Computed properties of Cu2TiTe3 (P21/m)

The starting structure is a calculated one from the Alexandria database (agm002244834).

Method
Our DFT code relaxed the cell in r2SCAN+D3(BJ), with our DFT code's soft PAW datasets, plane waves to 500 eV, Gaussian smearing of 0.1 eV. That geometry also served for TASK (VASP). A copy was also relaxed with rVV10 (our DFT code).

Computing times, on virtual CPUs of a shared AMD EPYC server
Method | k-points | One run
r2SCAN+D3(BJ) (our DFT code) | 4×8×3 | 2 min on 1 CPU
r2SCAN+D3(BJ) (VASP) | 4×8×3 | not given
rVV10 (our DFT code) | 4×8×3 | 85 s on 1 CPU
r2SCAN+SOC (our DFT code) | 4×8×3 | 2.9 min on 4 CPUs
TASK (VASP) | 4×8×3 | not given
HSE06+D3(BJ) (our DFT code) | 4×8×3 | 2.8 min on 8 CPUs
HSE12s (our DFT code) | 4×8×3 | 2.5 min on 8 CPUs
PBEsol+DMFT (w2dynamics) | 10×6×4 | not given
One run is the wall time to compute the 12-atom cell from scratch, at fixed geometry with those k-points, plus any analysis of its bands, orbitals and charges, which differs between methods. DMFT's k-points and times are for primitive cells, which can have fewer atoms, and one run covers its bands and all the iterations of its loop.

Spin-orbit coupling is left out of the properties listed below, though the crystal holds Te. TASK is a meta-GGA for band gaps, whose exchange depends strongly on the kinetic energy density, with LDA correlation. The density of states is a broadened average over interpolated bands, and can be 20% or more from the value at the Fermi level itself.

Structure
The crystal is monoclinic (P21/m). Its primitive cell in extended XYZ format, in Å:
12
Lattice="7.4956 0 0.1876 0 3.8441 0 -2.9198 0 9.9163" pbc="T T T"
Ti -0.34 2.883 7.055
Ti 4.916 0.961 3.049
Cu -0.927 2.883 4.292
Cu 5.503 0.961 5.812
Cu 4.151 2.883 0.943
Cu 0.425 0.961 9.16
Te 1.941 2.883 8.331
Te 2.635 0.961 1.773
Te 3.957 2.883 4.944
Te 0.619 0.961 5.159
Te 6.548 2.883 1.887
Te -1.972 0.961 8.216

Properties
Property | r2SCAN+D3(BJ) | rVV10 | TASK
Band gap (eV) | 0.00 | 0.00 | 0.11
Formation energy (eV/atom) | −0.452 | −0.343 | n/a
Volume per atom (Å³) | 23.99 | 24.89 | n/a
Bulk modulus (GPa) | n/a | 29 | n/a
Density of states within 0.4 eV of E_F (states/eV per atom) | 0.27 | 0.37 | n/a
Shear modulus (GPa) | n/a | 15 | n/a

It has no band gap in r2SCAN+D3(BJ). Dynamical mean-field theory (PBEsol+DMFT in w2dynamics; U = 3.7 eV and J = 0.57 eV on Ti d; a static U of 2 eV on Te p) describes the paramagnet at 600 K. Such results depend on U and J, and some true Mott insulators stay metals. The paramagnet is a Fermi liquid. It has a mass enhancement of 1.1 and no large unscreened d moment.

Experiment
A sample of this composition has been made, with a cell that fits C2/m (Kleyn et al., 1997).

Stability
At 0 K, rVV10 finds no imaginary vibration at the zone centre.